Relaxed structures: Rb2KCoH6

In Rb2KCoH6, one Rb atom in 8 was replaced by Ca, Sr or Cs. All runs used one cell of 40 atoms, in which the atoms and the lattice relaxed.

Rb2KCoH6 (Fm-3m), relaxed in r2SCAN:
{"group": "Fm-3m", "cell": {"a": 8.36}, "sites": [["Co", "4b", 0, 0, 0.5], ["H", "24e", 0, 0, 0.313], ["K", "4a", 0, 0, 0], ["Rb", "8c", 0.25, 0.25, 0.25]]}

Ca substituting for Rb in Rb2KCoH6 (Fm-3m), 1 in 8, relaxed in r2SCAN:
{"group": "P-43m", "cell": {"a": 8.262}, "sites": [["Ca", "1a", 0, 0, 0], ["Co", "4e", 0.2339, 0.2339, 0.2339], ["H", "12i", 0.0442, 0.2302, 0.2302], ["H", "12i", 0.237, 0.237, 0.4248], ["K", "4e", 0.2583, 0.2583, 0.7417], ["Rb", "1b", 0.5, 0.5, 0.5], ["Rb", "3c", 0, 0.5, 0.5], ["Rb", "3d", 0, 0, 0.5]]}

Ca substituting for Rb in Rb2KCoH6 (Fm-3m), 1 in 8, relaxed in PBEsol:
{"group": "P-43m", "cell": {"a": 8.196}, "sites": [["Ca", "1a", 0, 0, 0], ["Co", "4e", 0.2337, 0.2337, 0.2337], ["H", "12i", 0.0436, 0.23, 0.23], ["H", "12i", 0.2371, 0.2371, 0.425], ["K", "4e", 0.2578, 0.2578, 0.7422], ["Rb", "1b", 0.5, 0.5, 0.5], ["Rb", "3c", 0, 0.5, 0.5], ["Rb", "3d", 0, 0, 0.5]]}

Sr substituting for Rb in Rb2KCoH6 (Fm-3m), 1 in 8, relaxed in r2SCAN:
{"group": "P-43m", "cell": {"a": 8.304}, "sites": [["Co", "4e", 0.2372, 0.2372, 0.2372], ["H", "12i", 0.0476, 0.2346, 0.2346], ["H", "12i", 0.2398, 0.2398, 0.4268], ["K", "4e", 0.2589, 0.2589, 0.7411], ["Rb", "1b", 0.5, 0.5, 0.5], ["Rb", "3c", 0, 0.5, 0.5], ["Rb", "3d", 0, 0, 0.5], ["Sr", "1a", 0, 0, 0]]}

Sr substituting for Rb in Rb2KCoH6 (Fm-3m), 1 in 8, relaxed in PBEsol:
{"group": "P-43m", "cell": {"a": 8.236}, "sites": [["Co", "4e", 0.237, 0.237, 0.237], ["H", "12i", 0.047, 0.2346, 0.2346], ["H", "12i", 0.2398, 0.2398, 0.427], ["K", "4e", 0.2584, 0.2584, 0.7416], ["Rb", "1b", 0.5, 0.5, 0.5], ["Rb", "3c", 0, 0.5, 0.5], ["Rb", "3d", 0, 0, 0.5], ["Sr", "1a", 0, 0, 0]]}

Cs substituting for Rb in Rb2KCoH6 (Fm-3m), 1 in 8, relaxed in r2SCAN:
{"group": "P-43m", "cell": {"a": 8.4}, "sites": [["Co", "4e", 0.2528, 0.2528, 0.2528], ["Cs", "1a", 0, 0, 0], ["H", "12i", 0.0662, 0.2536, 0.2536], ["H", "12i", 0.2527, 0.2527, 0.4388], ["K", "4e", 0.2503, 0.2503, 0.7497], ["Rb", "1b", 0.5, 0.5, 0.5], ["Rb", "3c", 0, 0.5, 0.5], ["Rb", "3d", 0, 0, 0.5]]}

Cs substituting for Rb in Rb2KCoH6 (Fm-3m), 1 in 8, relaxed in PBEsol:
{"group": "P-43m", "cell": {"a": 8.326}, "sites": [["Co", "4e", 0.2525, 0.2525, 0.2525], ["Cs", "1a", 0, 0, 0], ["H", "12i", 0.0654, 0.2532, 0.2532], ["H", "12i", 0.2526, 0.2526, 0.4392], ["K", "4e", 0.2503, 0.2503, 0.7497], ["Rb", "1b", 0.5, 0.5, 0.5], ["Rb", "3c", 0, 0.5, 0.5], ["Rb", "3d", 0, 0, 0.5]]}
